Trigonal Zr3TiMn8 from first principles

The starting structure is Materials Project mp-1215398.

VASP relaxed the atoms and the lattice in PBE, with PBE PAW potentials (Ti_pv, Mn_pv, Zr_sv), a 520 eV cutoff, Gaussian smearing of 0.1 eV and 6×6×3 k-points along the computed cell's own vectors. The spins are collinear and spin–orbit coupling is left out, so no moment has an orbital part. An atom's moment is the part within a sphere round it, so the atoms' moments needn't add up to the cell's. In a test, such moments on V to Ni lay typically 0.2 to 0.4 μB from measured ordered moments. In a test, a search of spin orders like the one below ended with antiparallel spins for three in four known antiferromagnets, and with parallel ones for seven in eight ferromagnets.

Computing times, on virtual CPUs of a shared Intel Xeon server
Method | k-points | Work | Runs | Total CPU time
PBE (VASP) | 6×6×3 | 1 cell of 12 atoms, relaxed | 6 | 15 h
A total includes any relaxation, mostly from another method's geometry, and further runs for band edges, spin states, other properties or references, whose cells and meshes can differ.

The PBE formation energy is against the pure elements, each relaxed by the same method, and has no fitted corrections. In a test on known compounds, such values lay typically 0.05 eV per atom from measured enthalpies, and over 0.18 in one case of ten. It doesn't show whether the crystal is stable against other compounds.

The crystal is trigonal, P3m1 (No. 156), with a = 4.872 Å, c = 8.144 Å. These and the sites are of the conventional cell, and the computed one has 12 atoms.

Element | Site | Position | Spin moment in PBE (μB)
Ti | 1a | 0, 0, 0.5635 | −0.23
Mn | 1b | 1/3, 2/3, 0.5012 | 1.12
Mn | 1b | 1/3, 2/3, 0.9999 | 1.33
Mn | 3d | 0.5030, 0.0060, 0.7459 | 0.51
Mn | 3d | 0.1626, 0.3252, 0.2537 | 0.49
Zr | 1c | 2/3, 1/3, 0.4411 | −0.11
Zr | 1c | 2/3, 1/3, 0.0644 | −0.13
Zr | 1a | 0, 0, 0.9310 | −0.12

Net spin moment of the 12-atom cell: PBE gives 4.61 μB
Formation energy: PBE gives −0.192 eV/atom
Volume: PBE gives 13.95 Å³ per atom

In PBE the state given has parallel spins, and no gap or one of under 0.1 eV. Its spins started with sizes of 4 μB on Mn. The crystal was first relaxed from a start with parallel spins, and two other patterns of signs were then tried at that geometry. The first state is the one given. The nearest other had antiparallel spins that cancel, and lay within 1 meV per atom of Mn of it, above or below. So small a difference leaves the true order open. The relaxation kept the symmetry of the atoms and their starting spins. Any distortions of under 0.02 Å were then averaged out.